Computed properties of CrMo2SiN2 (P4mm)

The starting structure is that of NbCrN (P4/nmm), with half of the Cr replaced by Si and Nb replaced by Mo in one ordered arrangement.

Method
The geometry is from r2SCAN (VASP, 520 eV cutoff) under symmetry constraints. Single-point runs followed with the hybrid HSE06 (VASP). Values from PBEsol (VASP) follow a separate relaxation.

Computing times, on virtual CPUs of a shared Intel Xeon server
Method | k-points | One run
r2SCAN (VASP) | 13×13×5 | not given
r2SCAN (GPAW) | 13×13×5 | 1.8 min on 8 CPUs
PBEsol (VASP) | 13×13×5 | not given
LAK (VASP) | 13×13×5 | not given
HSE06 (VASP) | 10×10×4 | not given
RPA@r2SCAN (VASP) | n/a | not given
One run is the wall time to compute the 6-atom cell from scratch, at fixed geometry with those k-points, plus any analysis of its bands, orbitals and charges, which differs between methods. HSE06 (VASP) takes its exact exchange from every second k-point along each axis. The RPA's time for a cell covers about twenty starts of its program, on the primitive cell and several k-meshes, which count as one run.

A machine-learned potential finds that this structure, once disturbed, distorts and gains at least 47 meV per atom. The properties listed below are for a state with no moment on Cr. HSE06 tends to make a metal's bands too wide and its moments too large, so a GGA is often nearer to measurement. The density of states is a broadened average over interpolated bands, and can be 20% or more from the value at the Fermi level itself.

Properties
Property | Method and value
Formation energy (eV/atom) | r2SCAN gives −0.222, PBEsol gives −0.365
Volume per atom (Å³) | r2SCAN gives 10.92, PBEsol gives 10.76
Density of states at E_F (states/eV per atom) | r2SCAN gives 0.46, HSE06 gives 0.30, PBEsol gives 0.49

It has no band gap in r2SCAN, and the states at the Fermi level are mainly Cr d and Mo d. It has none in HSE06 either. The hybrid sX-LDA in the program VASP has no result, as it failed a test of convergence.

Stability
At 0 K, the machine-learned potential PET-OMat-S finds it unstable, with imaginary vibration at the zone centre (down to 47i cm⁻¹). The RPA's numerical error is about 5 meV per atom in a crystal with a clear gap and 15 in one without, or at times three times that, so it doesn't resolve smaller differences. Its formation energies count from magnetic elements whose own energies can be 0.1 to 0.2 eV per atom off. In RPA@r2SCAN (VASP), at the r2SCAN geometry, this crystal's formation energy from the elements is −0.152 eV/atom.

Structure
The crystal is tetragonal (P4mm). Its primitive cell in extended XYZ format, in Å:
6
Lattice="2.8711 0 0 0 2.8711 0 0 0 7.9513" pbc="T T T"
N 0 0 1.208
N 1.436 1.436 7.197
Si 1.436 1.436 4.459
Cr 0 0 3.204
Mo 1.436 1.436 1.443
Mo 0 0 6.342